Relaxed structures: CeSeH

In CeSeH, every Se atom was replaced by S or Te. Each began in the structure of CeSeH, and the atoms and the lattice relaxed within its symmetry.

CeSeH (P63/mmc), spin-polarized, relaxed in LDA (VASP):
{"group": "P6_3/mmc", "cell": {"a": 3.926, "c": 7.674}, "sites": [["Ce", "2c", "1/3", "2/3", 0.25], ["H", "2d", "1/3", "2/3", 0.75], ["Se", "2a", 0, 0, 0]]}

CeSH (P63/mmc), spin-polarized, relaxed in PBEsol (our DFT code):
{"group": "P6_3/mmc", "cell": {"a": 3.881, "c": 7.298}, "sites": [["Ce", "2c", "1/3", "2/3", 0.25], ["H", "2d", "1/3", "2/3", 0.75], ["S", "2a", 0, 0, 0]]}

CeSH (P63/mmc), spin-polarized, relaxed in LDA (VASP):
{"group": "P6_3/mmc", "cell": {"a": 3.852, "c": 7.231}, "sites": [["Ce", "2c", "1/3", "2/3", 0.25], ["H", "2d", "1/3", "2/3", 0.75], ["S", "2a", 0, 0, 0]]}

CeSH (P63/mmc), spin-polarized, relaxed in r2SCAN (our DFT code):
{"group": "P6_3/mmc", "cell": {"a": 3.966, "c": 7.602}, "sites": [["Ce", "2c", "1/3", "2/3", 0.25], ["H", "2d", "1/3", "2/3", 0.75], ["S", "2a", 0, 0, 0]]}

CeTeH (P63/mmc), spin-polarized, relaxed in LDA (VASP):
{"group": "P6_3/mmc", "cell": {"a": 4.042, "c": 8.443}, "sites": [["Ce", "2c", "1/3", "2/3", 0.25], ["H", "2d", "1/3", "2/3", 0.75], ["Te", "2a", 0, 0, 0]]}

CeTeH (P63/mmc), spin-polarized, relaxed in r2SCAN (our DFT code):
{"group": "P6_3/mmc", "cell": {"a": 4.178, "c": 8.791}, "sites": [["Ce", "2c", "1/3", "2/3", 0.25], ["H", "2d", "1/3", "2/3", 0.75], ["Te", "2a", 0, 0, 0]]}

CeSH (P63/mmc), held on the lattice of CeSeH, spin-polarized, relaxed in PBEsol (our DFT code):
{"group": "P6_3/mmc", "cell": {"a": 3.956, "c": 7.749}, "sites": [["Ce", "2c", "1/3", "2/3", 0.25], ["H", "2d", "1/3", "2/3", 0.75], ["S", "2a", 0, 0, 0]]}

CeSH (P63/mmc), held on the lattice of CeSeH, spin-polarized, relaxed in LDA (VASP):
{"group": "P6_3/mmc", "cell": {"a": 3.926, "c": 7.674}, "sites": [["Ce", "2c", "1/3", "2/3", 0.25], ["H", "2d", "1/3", "2/3", 0.75], ["S", "2a", 0, 0, 0]]}

CeSH (P63/mmc), held on the lattice of CeSeH, spin-polarized, relaxed in r2SCAN (our DFT code):
{"group": "P6_3/mmc", "cell": {"a": 4.043, "c": 8.028}, "sites": [["Ce", "2c", "1/3", "2/3", 0.25], ["H", "2d", "1/3", "2/3", 0.75], ["S", "2a", 0, 0, 0]]}
